Crystal record: ZnHgAsBr (P3m1)

This crystal was built from MgCdAsBr (P3m1; itself made from MgTe by substitution) by replacing Cd by Hg, then replacing Mg by Zn.

How was it computed?
Quantum ESPRESSO relaxed the cell in PBE, with SPMS 1.0 norm-conserving PBE pseudopotentials, cutoffs of 70 Ry for the orbitals and 280 Ry for the density, and Gaussian smearing of 0.1 eV. A copy was also relaxed with the machine-learned potential SevenNet-l3i5 and PBEsol (VASP).

Computing times, on virtual CPUs of a shared server
Method | k-points | One run
PBE (Quantum ESPRESSO) | 10×10×5 | 2.1 min on 4 CPUs
PBEsol (VASP) | 10×10×5 | not given
MS2 (VASP) | 10×10×5 | not given
HSE06 (VASP) | 5×5×3 | not given
SevenNet-l3i5 | n/a | under 1 s on 1 CPU
One run is the wall time to compute the 4-atom cell from scratch, at fixed geometry with those k-points, plus any analysis of its bands, orbitals and charges, which differs between methods.

The formation energy's elemental references include the Br2 molecule.

Where are the atoms?
The crystal is trigonal (P3m1). Its primitive cell in extended XYZ format, in Å:
4
Lattice="4.2531 0 0 -2.1265 3.6833 0 0 0 7.3431" pbc="T T T"
Zn 2.127 1.228 3.24
As 0 2.456 2.979
Br 2.127 1.228 6.115
Hg 0 2.456 0.443

Zn has 3 As at 2.47 and 1 Br at 2.87 Å; Hg has 1 As at 2.54 and 3 Br at 2.97 Å.

What is known of its stability?
At 0 K, SevenNet-l3i5 finds no imaginary vibration in a supercell of 16 atoms.

What does the calculation predict?
Property | Method and value
Formation energy (eV/atom) | PBE gives −0.303, SevenNet-l3i5 gives −0.280, PBEsol gives −0.265
Volume per atom (Å³) | PBE gives 28.76, SevenNet-l3i5 gives 28.90, PBEsol gives 26.90
Bulk modulus (GPa) | SevenNet-l3i5 gives 16

It has no band gap in PBE.